Relaxed structures: GaAlN2

In GaAlN2, every N atom was replaced by P, As or Sb. Each began in the structure of GaAlN2, and the atoms and the lattice relaxed within its symmetry.

GaAlP2 (P3m1), relaxed in r2SCAN (VASP):
{"group": "P3m1", "cell": {"a": 3.852, "c": 25.37}, "sites": [["Al", "1a", 0, 0, 0.1246], ["Al", "1a", 0, 0, 0.3752], ["Al", "1c", "2/3", "1/3", 0.2499], ["Al", "1c", "2/3", "1/3", 0.5003], ["Ga", "1a", 0, 0, 0.6256], ["Ga", "1a", 0, 0, 0.875], ["Ga", "1c", "2/3", "1/3", 0.7503], ["Ga", "1c", "2/3", "1/3", 0.9998], ["P", "1a", 0, 0, 0.2183], ["P", "1a", 0, 0, 0.4688], ["P", "1a", 0, 0, 0.719], ["P", "1a", 0, 0, 0.9684], ["P", "1c", "2/3", "1/3", 0.0933], ["P", "1c", "2/3", "1/3", 0.3436], ["P", "1c", "2/3", "1/3", 0.594], ["P", "1c", "2/3", "1/3", 0.8437]]}

GaAlP2 (P3m1), relaxed in PBEsol (VASP):
{"group": "P3m1", "cell": {"a": 3.847, "c": 25.319}, "sites": [["Al", "1a", 0, 0, 0.1243], ["Al", "1a", 0, 0, 0.3753], ["Al", "1c", "2/3", "1/3", 0.2498], ["Al", "1c", "2/3", "1/3", 0.5006], ["Ga", "1a", 0, 0, 0.6259], ["Ga", "1a", 0, 0, 0.8749], ["Ga", "1c", "2/3", "1/3", 0.7504], ["Ga", "1c", "2/3", "1/3", 0.9995], ["P", "1a", 0, 0, 0.2181], ["P", "1a", 0, 0, 0.469], ["P", "1a", 0, 0, 0.7192], ["P", "1a", 0, 0, 0.9683], ["P", "1c", "2/3", "1/3", 0.0929], ["P", "1c", "2/3", "1/3", 0.3436], ["P", "1c", "2/3", "1/3", 0.5944], ["P", "1c", "2/3", "1/3", 0.8437]]}

GaAlAs2 (P3m1), relaxed in r2SCAN (VASP):
{"group": "P3m1", "cell": {"a": 4.001, "c": 26.351}, "sites": [["Al", "1a", 0, 0, 0.1249], ["Al", "1a", 0, 0, 0.3751], ["Al", "1c", "2/3", "1/3", 0.25], ["Al", "1c", "2/3", "1/3", 0.5], ["As", "1a", 0, 0, 0.2185], ["As", "1a", 0, 0, 0.4686], ["As", "1a", 0, 0, 0.7188], ["As", "1a", 0, 0, 0.9687], ["As", "1c", "2/3", "1/3", 0.0937], ["As", "1c", "2/3", "1/3", 0.3435], ["As", "1c", "2/3", "1/3", 0.5936], ["As", "1c", "2/3", "1/3", 0.8437], ["Ga", "1a", 0, 0, 0.6254], ["Ga", "1a", 0, 0, 0.8752], ["Ga", "1c", "2/3", "1/3", 0.0002], ["Ga", "1c", "2/3", "1/3", 0.7502]]}

GaAlAs2 (P3m1), relaxed in PBEsol (VASP):
{"group": "P3m1", "cell": {"a": 4.001, "c": 26.332}, "sites": [["Al", "1a", 0, 0, 0.1247], ["Al", "1a", 0, 0, 0.3751], ["Al", "1c", "2/3", "1/3", 0.2499], ["Al", "1c", "2/3", "1/3", 0.5002], ["As", "1a", 0, 0, 0.2184], ["As", "1a", 0, 0, 0.4688], ["As", "1a", 0, 0, 0.719], ["As", "1a", 0, 0, 0.9685], ["As", "1c", "2/3", "1/3", 0.0934], ["As", "1c", "2/3", "1/3", 0.3436], ["As", "1c", "2/3", "1/3", 0.594], ["As", "1c", "2/3", "1/3", 0.8438], ["Ga", "1a", 0, 0, 0.6255], ["Ga", "1a", 0, 0, 0.875], ["Ga", "1c", "2/3", "1/3", 0.7503], ["Ga", "1c", "2/3", "1/3", 0.9999]]}

GaAlSb2 (P3m1), relaxed in r2SCAN (VASP):
{"group": "P3m1", "cell": {"a": 4.344, "c": 28.618}, "sites": [["Al", "1a", 0, 0, 0.124], ["Al", "1a", 0, 0, 0.3754], ["Al", "1c", "2/3", "1/3", 0.2498], ["Al", "1c", "2/3", "1/3", 0.501], ["Ga", "1a", 0, 0, 0.6263], ["Ga", "1a", 0, 0, 0.8748], ["Ga", "1c", "2/3", "1/3", 0.7505], ["Ga", "1c", "2/3", "1/3", 0.9992], ["Sb", "1a", 0, 0, 0.2179], ["Sb", "1a", 0, 0, 0.4692], ["Sb", "1a", 0, 0, 0.7194], ["Sb", "1a", 0, 0, 0.968], ["Sb", "1c", "2/3", "1/3", 0.0924], ["Sb", "1c", "2/3", "1/3", 0.3435], ["Sb", "1c", "2/3", "1/3", 0.5949], ["Sb", "1c", "2/3", "1/3", 0.8437]]}

GaAlSb2 (P3m1), relaxed in PBEsol (VASP):
{"group": "P3m1", "cell": {"a": 4.331, "c": 28.502}, "sites": [["Al", "1a", 0, 0, 0.1239], ["Al", "1a", 0, 0, 0.3755], ["Al", "1c", "2/3", "1/3", 0.2497], ["Al", "1c", "2/3", "1/3", 0.5012], ["Ga", "1a", 0, 0, 0.6264], ["Ga", "1a", 0, 0, 0.8747], ["Ga", "1c", "2/3", "1/3", 0.7505], ["Ga", "1c", "2/3", "1/3", 0.9989], ["Sb", "1a", 0, 0, 0.2178], ["Sb", "1a", 0, 0, 0.4694], ["Sb", "1a", 0, 0, 0.7195], ["Sb", "1a", 0, 0, 0.9679], ["Sb", "1c", "2/3", "1/3", 0.0921], ["Sb", "1c", "2/3", "1/3", 0.3436], ["Sb", "1c", "2/3", "1/3", 0.5952], ["Sb", "1c", "2/3", "1/3", 0.8437]]}
